Relaxed structures: Pd2InAl

The crystal structure of Pd2InAl was changed from P4/mmm to Fm-3m or P63/mmc. The composition was held, and the atoms and the lattice relaxed within each structure's symmetry.

Pd2InAl (P4/mmm), relaxed in LDA (GPAW):
{"group": "P4/mmm", "cell": {"a": 3.028, "c": 6.63}, "sites": [["Al", "1d", 0.5, 0.5, 0.5], ["In", "1c", 0.5, 0.5, 0], ["Pd", "2g", 0, 0, 0.2816]]}

Pd2InAl (P4/mmm), relaxed in mBEEF (VASP):
{"group": "P4/mmm", "cell": {"a": 3.059, "c": 6.688}, "sites": [["Al", "1d", 0.5, 0.5, 0.5], ["In", "1c", 0.5, 0.5, 0], ["Pd", "2g", 0, 0, 0.284]]}

Pd2InAl (P4/mmm), relaxed in TPSS (VASP):
{"group": "P4/mmm", "cell": {"a": 3.076, "c": 6.723}, "sites": [["Al", "1d", 0.5, 0.5, 0.5], ["In", "1c", 0.5, 0.5, 0], ["Pd", "2g", 0, 0, 0.282]]}

Pd2InAl (Fm-3m), relaxed in PBEsol (our DFT code):
{"group": "Fm-3m", "cell": {"a": 6.306}, "sites": [["Al", "4b", 0, 0, 0.5], ["In", "4a", 0, 0, 0], ["Pd", "8c", 0.25, 0.25, 0.25]]}

Pd2InAl (Fm-3m), relaxed in LDA (GPAW):
{"group": "Fm-3m", "cell": {"a": 6.25}, "sites": [["Al", "4b", 0, 0, 0.5], ["In", "4a", 0, 0, 0], ["Pd", "8c", 0.25, 0.25, 0.25]]}

Pd2InAl (Fm-3m), relaxed in TPSS (VASP):
{"group": "Fm-3m", "cell": {"a": 6.346}, "sites": [["Al", "4b", 0, 0, 0.5], ["In", "4a", 0, 0, 0], ["Pd", "8c", 0.25, 0.25, 0.25]]}

Pd2InAl (P63/mmc), relaxed in PBEsol (our DFT code):
{"group": "P6_3/mmc", "cell": {"a": 4.232, "c": 8.56}, "sites": [["Al", "2a", 0, 0, 0], ["In", "2c", "1/3", "2/3", 0.25], ["Pd", "4f", "1/3", "2/3", 0.5848]]}

Pd2InAl (P63/mmc), relaxed in LDA (GPAW):
{"group": "P6_3/mmc", "cell": {"a": 4.19, "c": 8.501}, "sites": [["Al", "2a", 0, 0, 0], ["In", "2c", "1/3", "2/3", 0.25], ["Pd", "4f", "1/3", "2/3", 0.5854]]}

Pd2InAl (P63/mmc), relaxed in mBEEF (VASP):
{"group": "P6_3/mmc", "cell": {"a": 4.221, "c": 8.601}, "sites": [["Al", "2a", 0, 0, 0], ["In", "2c", "1/3", "2/3", 0.25], ["Pd", "4f", "1/3", "2/3", 0.5846]]}

Pd2InAl (P63/mmc), relaxed in TPSS (VASP):
{"group": "P6_3/mmc", "cell": {"a": 4.265, "c": 8.595}, "sites": [["Al", "2a", 0, 0, 0], ["In", "2c", "1/3", "2/3", 0.25], ["Pd", "4f", "1/3", "2/3", 0.5845]]}
